Relaxed structures: In2GaAlN4

One point defect at a time was put into In2GaAlN4: N vacancy (site 6 of 8); In-on-Ga antisite (site 1 of 2). The perfect cell has 32 atoms. Its lattice was held, and the atoms relaxed.

In2GaAlN4 (Cm), relaxed in PBE (VASP):
{"group": "Cm", "cell": {"a": 12.505, "b": 3.367, "c": 11.665, "beta": 117.82}, "sites": [["Al", "2a", 0.2474, 0.5, 0.0382], ["Al", "2a", 0.2482, 0, 0.793], ["Ga", "2a", 0.2472, 0, 0.2882], ["Ga", "2a", 0.2482, 0.5, 0.543], ["In", "2a", 0.0003, 0.5, 0.7506], ["In", "2a", 0.4966, 0, 0.2478], ["In", "2a", 0.4975, 0.5, 0.9974], ["In", "2a", 0.4994, 0.5, 0.501], ["N", "2a", 0.0721, 0, 0.202], ["N", "2a", 0.0729, 0.5, 0.4527], ["N", "2a", 0.0772, 0.5, 0.9558], ["N", "2a", 0.078, 0, 0.7063], ["N", "2a", 0.2972, 0.5, 0.8985], ["N", "2a", 0.2978, 0, 0.1423], ["N", "2a", 0.3014, 0, 0.6571], ["N", "2a", 0.3017, 0.5, 0.401]]}

A neutral N vacancy (site 6 of 8) in In2GaAlN4 (Cm), 32-atom cell, relaxed in PBE (VASP):
31
Lattice="-6.2526 1.6836 -0.0139 0 6.7345 0 -0.7864 -1.6836 -10.3183" pbc="T T T"
In -7.03 0.013 -10.309
In -7.017 3.353 -10.291
N -1.975 3.365 -9.868
N -1.975 0.001 -9.75
N -5.037 -0.026 -9.334
N -5.007 3.385 -9.315
Al -4.752 1.661 -8.484
Al -4.976 5.075 -8.186
In -2.17 3.393 -7.751
In -1.864 -0.003 -7.552
N -3.342 1.645 -7.317
N -3.332 5.111 -7.294
N -6.442 5.058 -6.822
Ga -6.516 3.456 -5.582
Ga -6.499 6.643 -5.566
In -3.59 1.683 -5.206
In -3.571 5.046 -5.19
N -4.792 3.361 -4.714
N -4.777 6.736 -4.695
N -1.677 1.705 -4.113
N -1.662 5.026 -4.097
Ga -1.538 0.002 -2.984
Ga -1.551 3.36 -2.932
In -4.854 3.362 -2.573
In -4.871 6.737 -2.562
N -6.068 1.691 -2.105
N -6.057 5.042 -2.091
N -2.934 6.74 -1.477
N -2.949 3.353 -1.434
Al -2.83 1.654 -0.392
Al -2.846 5.07 -0.438

A neutral In-on-Ga antisite (site 1 of 2) in In2GaAlN4 (Cm), 32-atom cell, relaxed in PBE (VASP):
32
Lattice="-6.2526 1.6836 -0.0139 0 6.7345 0 -0.7864 -1.6836 -10.3183" pbc="T T T"
In -7.022 0.004 -10.299
In -7.009 3.362 -10.303
N -1.995 0.005 -9.876
N -1.986 3.361 -9.888
N -5.058 0 -9.276
N -5.033 3.367 -9.319
Al -5.03 1.709 -8.223
Al -5.01 5.027 -8.222
In -2.194 0.018 -7.772
In -2.173 3.349 -7.782
N -3.401 1.69 -7.292
N -3.363 5.044 -7.289
N -6.457 1.792 -6.895
N -6.436 4.946 -6.891
Ga -6.382 3.364 -5.647
In -6.409 6.741 -5.621
In -3.458 1.708 -5.169
In -3.507 5.03 -5.163
N -4.702 3.355 -4.689
N -4.557 6.75 -4.6
N -1.549 1.691 -4.132
N -1.671 5.042 -4.009
Ga -1.539 0.011 -2.937
Ga -1.523 3.354 -2.932
In -4.86 3.361 -2.576
In -4.844 6.739 -2.52
N -6.055 1.686 -2.09
N -6.039 5.047 -2.092
N -2.958 3.353 -1.465
N -2.943 6.746 -1.441
Al -2.89 1.686 -0.393
Al -2.876 5.047 -0.417
